Relaxed structures: SnSeO5

In SnSeO5, every Sn atom was replaced by V or Hf. Each began in the structure of SnSeO5, and the atoms and the lattice relaxed within its symmetry.

VSeO5 (Pnma), held on the lattice of SnSeO5, spin-polarized, relaxed in PBE:
{"group": "Pnma", "cell": {"a": 12.023, "b": 5.607, "c": 7.048}, "sites": [["O", "4a", 0, 0, 0], ["O", "4c", 0.0908, 0.75, 0.3021], ["O", "4c", 0.213, 0.25, 0.9825], ["O", "8d", 0.1154, 0.5013, 0.6397], ["Se", "4c", 0.1516, 0.75, 0.5271], ["V", "4c", 0.0403, 0.25, 0.8522]]}
